Computed properties of La3ZnCd2Ga9 (F222)

This crystal was modelled from LaZnGa3 (I-4m2) by replacing 66.7% of the Zn by Cd in an ordered pattern.

How was it computed?
r2SCAN: meta-GGA DFT (VASP), gave the structure
PBEsol: plane-wave DFT (VASP), relaxed for itself
MACE-MPA-0: machine-learned potential, relaxed for itself
BEEF-vdW: plane-wave DFT (VASP), relaxed for itself

Computing times, on virtual CPUs of a shared Intel Xeon server
Method | k-points | One run
r2SCAN (VASP) | 6×6×6 | 7.1 min on 16 CPUs
PBEsol (VASP) | 6×6×6 | 5 min on 12 CPUs
BEEF-vdW (VASP) | 6×6×6 | 2.9 min on 16 CPUs
MACE-MPA-0 | n/a | under 1 s on 1 CPU
One run is the wall time to compute the 15-atom cell from scratch, at fixed geometry with those k-points, plus any analysis of its bands, orbitals and charges, which differs between methods.

BEEF-vdW is a GGA with nonlocal correlation for dispersion forces, fitted with surface chemistry in mind. The density of states is a broadened average over interpolated bands, and can be 20% or more from the value at the Fermi level itself.

Where are the atoms?
{"space_group": "F222 (No. 22)", "abc_angstrom": [6.25, 10.669, 18.762], "angles": [90, 90, 90], "sites": [["Cd", "8h", 0.25, 0.25, 0.0856], ["Zn", "4d", 0.25, 0.25, 0.75], ["Ga", "8h", 0.25, 0.25, 0.5841], ["Ga", "4c", 0.25, 0.25, 0.25], ["Ga", "16k", 0.011, 0.1156, 0.8299], ["Ga", "8f", 0, 0.3857, 0], ["La", "8g", 0, 0, 0.3322], ["La", "4a", 0, 0, 0]]}

What does the calculation predict?
Method | Formation energy (eV/atom) | Volume per atom (Å³) | Bulk modulus (GPa) | Density of states within 0.4 eV of E_F (states/eV per atom)
r2SCAN | −0.550 | 20.85 | n/a | 0.29
PBEsol | −0.509 | 20.26 | n/a | 0.33
MACE-MPA-0 | −0.503 | 21.32 | 65 | n/a
BEEF-vdW | −0.454 | 21.79 | n/a | 0.40

It has no band gap in r2SCAN.

What is known of its stability?
At 0 K, MACE-MPA-0 finds no imaginary vibration in a supercell of 60 atoms.